Relaxed structures: Rb2LiInF6

In Rb2LiInF6, one Rb atom in 8 was replaced by Ba or Tl. All runs used one cell of 40 atoms, in which the atoms and the lattice relaxed.

Rb2LiInF6 (Fm-3m), relaxed in r2SCAN:
{"group": "Fm-3m", "cell": {"a": 8.381}, "sites": [["F", "24e", 0, 0, 0.2512], ["In", "4b", 0, 0, 0.5], ["Li", "4a", 0, 0, 0], ["Rb", "8c", 0.25, 0.25, 0.25]]}

Rb2LiInF6 (Fm-3m), relaxed in PBEsol:
{"group": "Fm-3m", "cell": {"a": 8.386}, "sites": [["F", "24e", 0, 0, 0.251], ["In", "4b", 0, 0, 0.5], ["Li", "4a", 0, 0, 0], ["Rb", "8c", 0.25, 0.25, 0.25]]}

Rb2LiInF6 (Fm-3m), relaxed in r2SCAN+rVV10:
{"group": "Fm-3m", "cell": {"a": 8.317}, "sites": [["F", "24e", 0, 0, 0.2498], ["In", "4b", 0, 0, 0.5], ["Li", "4a", 0, 0, 0], ["Rb", "8c", 0.25, 0.25, 0.25]]}

Rb2LiInF6 (Fm-3m), relaxed in HISS:
{"group": "Fm-3m", "cell": {"a": 8.406}, "sites": [["F", "24e", 0, 0, 0.2535], ["In", "4b", 0, 0, 0.5], ["Li", "4a", 0, 0, 0], ["Rb", "8c", 0.25, 0.25, 0.25]]}

Ba substituting for Rb in Rb2LiInF6 (Fm-3m), 1 in 8, spin-polarized, relaxed in r2SCAN:
{"group": "P-43m", "cell": {"a": 8.42}, "sites": [["Ba", "1a", 0, 0, 0], ["F", "12i", 0.0004, 0.2402, 0.7598], ["F", "12i", 0.2482, 0.2482, 0.5025], ["In", "4e", 0.252, 0.252, 0.252], ["Li", "4e", 0.2513, 0.2513, 0.7487], ["Rb", "1b", 0.5, 0.5, 0.5], ["Rb", "3c", 0, 0.5, 0.5], ["Rb", "3d", 0, 0, 0.5]]}

Ba substituting for Rb in Rb2LiInF6 (Fm-3m), 1 in 8, spin-polarized, relaxed in PBEsol:
{"group": "P-43m", "cell": {"a": 8.419}, "sites": [["Ba", "1a", 0, 0, 0], ["F", "12i", 0.001, 0.2391, 0.7609], ["F", "12i", 0.2478, 0.2478, 0.5022], ["In", "4e", 0.2515, 0.2515, 0.2515], ["Li", "4e", 0.2505, 0.2505, 0.7495], ["Rb", "1b", 0.5, 0.5, 0.5], ["Rb", "3c", 0, 0.5, 0.5], ["Rb", "3d", 0, 0, 0.5]]}

Ba substituting for Rb in Rb2LiInF6 (Fm-3m), 1 in 8, spin-polarized, relaxed in r2SCAN+rVV10:
{"group": "P-43m", "cell": {"a": 8.358}, "sites": [["Ba", "1a", 0, 0, 0], ["F", "12i", 0.0014, 0.2406, 0.7594], ["F", "12i", 0.2482, 0.2482, 0.504], ["In", "4e", 0.2523, 0.2523, 0.2523], ["Li", "4e", 0.2512, 0.2512, 0.7488], ["Rb", "1b", 0.5, 0.5, 0.5], ["Rb", "3c", 0, 0.5, 0.5], ["Rb", "3d", 0, 0, 0.5]]}

Tl substituting for Rb in Rb2LiInF6 (Fm-3m), 1 in 8, relaxed in r2SCAN:
{"group": "P-43m", "cell": {"a": 8.382}, "sites": [["F", "12i", 0.0008, 0.2507, 0.2507], ["F", "12i", 0.2499, 0.2499, 0.4985], ["In", "4e", 0.2497, 0.2497, 0.2497], ["Li", "4e", 0.2501, 0.2501, 0.7499], ["Rb", "1b", 0.5, 0.5, 0.5], ["Rb", "3c", 0, 0.5, 0.5], ["Rb", "3d", 0, 0, 0.5], ["Tl", "1a", 0, 0, 0]]}

Tl substituting for Rb in Rb2LiInF6 (Fm-3m), 1 in 8, relaxed in PBEsol:
{"group": "P-43m", "cell": {"a": 8.385}, "sites": [["F", "12i", 0.0005, 0.2505, 0.2505], ["F", "12i", 0.2498, 0.2498, 0.4986], ["In", "4e", 0.2495, 0.2495, 0.2495], ["Li", "4e", 0.2498, 0.2498, 0.7502], ["Rb", "1b", 0.5, 0.5, 0.5], ["Rb", "3c", 0, 0.5, 0.5], ["Rb", "3d", 0, 0, 0.5], ["Tl", "1a", 0, 0, 0]]}

Tl substituting for Rb in Rb2LiInF6 (Fm-3m), 1 in 8, relaxed in r2SCAN+rVV10:
{"group": "P-43m", "cell": {"a": 8.318}, "sites": [["F", "12i", 0.0006, 0.2507, 0.7493], ["F", "12i", 0.2499, 0.2499, 0.4998], ["In", "4e", 0.2496, 0.2496, 0.2496], ["Li", "4e", 0.2501, 0.2501, 0.7499], ["Rb", "1b", 0.5, 0.5, 0.5], ["Rb", "3c", 0, 0.5, 0.5], ["Rb", "3d", 0, 0, 0.5], ["Tl", "1a", 0, 0, 0]]}

Tl substituting for Rb in Rb2LiInF6 (Fm-3m), 1 in 8, relaxed in HISS:
{"group": "P-43m", "cell": {"a": 8.412}, "sites": [["F", "12i", 0.0035, 0.251, 0.251], ["F", "12i", 0.2501, 0.2501, 0.4964], ["In", "4e", 0.25, 0.25, 0.25], ["Li", "4e", 0.2505, 0.2505, 0.7495], ["Rb", "1b", 0.5, 0.5, 0.5], ["Rb", "3c", 0, 0.5, 0.5], ["Rb", "3d", 0, 0, 0.5], ["Tl", "1a", 0, 0, 0]]}

Tl substituting for Rb in Rb2LiInF6 (Fm-3m), 1 in 8, relaxed in HSE06:
{"group": "P-43m", "cell": {"a": 8.469}, "sites": [["F", "12i", 0.0036, 0.2509, 0.2509], ["F", "12i", 0.2501, 0.2501, 0.4963], ["In", "4e", 0.25, 0.25, 0.25], ["Li", "4e", 0.2504, 0.2504, 0.7496], ["Rb", "1b", 0.5, 0.5, 0.5], ["Rb", "3c", 0, 0.5, 0.5], ["Rb", "3d", 0, 0, 0.5], ["Tl", "1a", 0, 0, 0]]}
